Crystal record: V2NbMoC3 (R3m)

V2NbMoC3 was modelled from Ta2NbMoC3 (R3m; itself made from Nb4C3 by substitution) by replacing Ta by V.

The DFT code relaxed the cell in r2SCAN, with the DFT code's soft PAW datasets, plane waves to 500 eV, Gaussian smearing of 0.1 eV. A copy was also relaxed with the hybrid HSE06.

Computing times, on virtual CPUs of a shared AMD EPYC server
Method | k-points | One run
r2SCAN | 14×14×14 | 2.5 min on 1 CPU
r2SCAN+D3(BJ)+SOC | 14×14×14 | 2.6 min on 8 CPUs
HSE06 | 11×11×11 | 48 s on 12 CPUs
One run is the wall time to compute the 7-atom cell from scratch, at fixed geometry with those k-points, plus any analysis of its bands, orbitals and charges, which differs between methods.

The formation energy's elemental references include diamond-cubic C. The resistivity is only the part that phonons cause in a perfect, ordered crystal, by the Boltzmann equation with harmonic phonons and no thermal expansion. In tests, half of 74 compounds measured 1.1 to 2 times r2SCAN's value, or 1.2 to 2.1 times PBEsol's, in part from their defects. A quarter measured more, carbides often several times as much, and a few about a third less than was computed. With a mean free path under about 3 nm a real metal's resistivity begins to saturate. That is left out, and may be why PBEsol puts titanium's and vanadium's about 25% high. Vanadium's is 60% high in r2SCAN, which makes its coupling too strong. The mean over directions is the inverse of the mean conductivity, and is near a polycrystal's value. HSE06 tends to make a metal's bands too wide and its moments too large, so a GGA is often nearer to measurement.

The crystal is trigonal (R3m). Its primitive cell in fractional coordinates:
a, b, c = 2.99, 2.99, 9.934 Å; α, β, γ = 90°, 98.65°, 120°
C 0.9999 0.4999 0.4998
C 0.0115 0.0057 0.0172
C 0.8291 0.9146 0.7437
Nb 0.5786 0.7893 0.3679
Mo 0.2522 0.6261 0.8784
V 0.7479 0.374 0.1219
V 0.4108 0.2054 0.6162

Property | Method and value
Formation energy (eV/atom) | r2SCAN gives −0.414, HSE06 gives −0.413
Volume per atom (Å³) | r2SCAN gives 10.82, HSE06 gives 10.59
Resistivity from phonons at 300 K (mean over directions), in μΩ cm | r2SCAN gives 59.1

It has no band gap in r2SCAN. It has none in HSE06 either. The machine-learned potential SevenNet-l3i5 disagrees on the formation energy, giving −0.274 eV/atom.

At 0 K, r2SCAN finds no imaginary vibration in a supercell of 875 atoms.